Trigonal Sn6STe5 from first principles

Sn6STe5 was modelled from Pb6STe5 (P-3m1; itself made from PbTe by substitution) by replacing Pb by Sn.

How was it computed?
Our DFT code relaxed the cell in r2SCAN, with our DFT code's soft PAW datasets, plane waves to 500 eV, Gaussian smearing of 0.1 eV. A copy was also relaxed with PBEsol (our DFT code) and r2SCAN+rVV10+SOC (our DFT code).

Computing times, on virtual CPUs of a shared AMD EPYC server
Method | k-points | One run
r2SCAN (our DFT code) | 8×8×2 | 86 s on 1 CPU
PBEsol (our DFT code) | 8×8×2 | 51 s on 1 CPU
MN15-L (VASP) | 8×8×2 | not given
r2SCAN+rVV10+SOC (our DFT code) | 8×8×2 | 39 s on 4 CPUs
HISS+SOC (our DFT code) | 4×4×1 | 4.5 min on 6 CPUs
One run is the wall time to compute the 12-atom cell from scratch, at fixed geometry with those k-points, plus any analysis of its bands, orbitals and charges, which differs between methods.

The formation energy's elemental references include the S8 molecule.

Where are the atoms?
{"space_group": "P-3m1 (No. 164)", "abc_angstrom": [4.442, 4.442, 21.677], "angles": [90, 90, 120], "sites": [["S", "1b", 0, 0, 0.5], ["Te", "2d", 0.3333, 0.6667, 0.1722], ["Te", "1a", 0, 0, 0], ["Te", "2d", 0.6667, 0.3333, 0.3447], ["Sn", "2d", 0.6667, 0.3333, 0.0862], ["Sn", "2c", 0, 0, 0.2585], ["Sn", "2d", 0.3333, 0.6667, 0.4312]]}

What does the calculation predict?
Property | Method and value
Band gap (eV) | r2SCAN gives 0.00, PBEsol gives 0.00, r2SCAN+rVV10+SOC gives 0.10
Formation energy (eV/atom) | r2SCAN gives −0.276, PBEsol gives −0.314, r2SCAN+rVV10+SOC gives −0.294
Volume per atom (Å³) | r2SCAN gives 30.86, PBEsol gives 29.67, r2SCAN+rVV10+SOC gives 30.25
Bulk modulus (GPa) | PBEsol gives 49

It has no band gap in r2SCAN.

What is known of its stability?
The polar vibrations of monochalcogenides of Ge, Sn or Pb are sensitive to the pseudopotential, the basis and, with a narrow gap or none, the k-mesh. Under one functional, two programs can differ on them by tens of cm⁻¹, and even on whether the cell is stable, so a difference between methods needn't come from the functional. At 0 K, r2SCAN finds it unstable, with imaginary vibration at the zone centre (down to 67i cm⁻¹).